Orthorhombic La2CuPtAu2Ge4 from first principles

La2CuPtAu2Ge4 was derived from LaCuAuGe2 (I-4m2) by replacing 50% of the Cu by Pt in an ordered pattern.

r2SCAN: meta-GGA DFT (our DFT code), gave the structure
HSE06: hybrid DFT (our DFT code), relaxed for itself
PBEsol: plane-wave DFT (our DFT code), relaxed for itself
PET-OMat-S: machine-learned potential, relaxed for itself

Computing times, on virtual CPUs of a shared AMD EPYC server
Method | k-points | One run
r2SCAN (our DFT code) | 9×9×8 | 3 min on 2 CPUs
PBEsol (our DFT code) | 9×9×8 | 3.2 min on 1 CPU
r2SCAN+D3(BJ)+SOC (our DFT code) | 9×9×8 | 6 min on 6 CPUs
TM (VASP) | 9×9×8 | not given
HSE06 (our DFT code) | 9×9×8 | 2.5 min on 16 CPUs
HSEsol (our DFT code) | 9×9×8 | 2.1 min on 16 CPUs
PET-OMat-S | n/a | under 1 s on 1 CPU
One run is the wall time to compute the 10-atom cell from scratch, at fixed geometry with those k-points, plus any analysis of its bands, orbitals and charges, which differs between methods.

HSE06 tends to make a metal's bands too wide and its moments too large, so a GGA is often nearer to measurement. The density of states is a broadened average over interpolated bands, and can be 20% or more from the value at the Fermi level itself.

The crystal is orthorhombic (C222). Its primitive cell in POSCAR format:
La2CuPtAu2Ge4
1.0
-2.1948 -2.1948 5.176
2.1948 2.1948 5.176
-4.3758 4.3758 0
Pt Cu Ge La Au
1 1 4 2 2
Direct
0 0.5 0.75
0.5 0 0.25
0.382 0.3765 0.003
0.8765 0.882 0.497
0.1235 0.118 0.497
0.618 0.6235 0.003
0 0 0.9972
0.5 0.5 0.5028
0.5 0 0.75
0 0.5 0.25

At 0 K, r2SCAN finds a vibration that is very soft or unstable, though PBEsol finds no imaginary vibration at the zone centre. Its r2SCAN energy of mixing from LaCuAuGe2 and LaPtAuGe2 in the I-4m2 structure is +4 meV/atom.

Formation energy (eV/atom): r2SCAN gives −0.695, HSE06 gives −0.739, PBEsol gives −0.689, PET-OMat-S gives −0.668
Volume per atom (Å³): r2SCAN gives 19.88, HSE06 gives 19.84, PBEsol gives 19.36, PET-OMat-S gives 20.25
Density of states within 0.4 eV of E_F (states/eV per atom): r2SCAN gives 0.33, HSE06 gives 0.27, PBEsol gives 0.35

It has no band gap in r2SCAN. It has none in HSE06 or HSEsol either.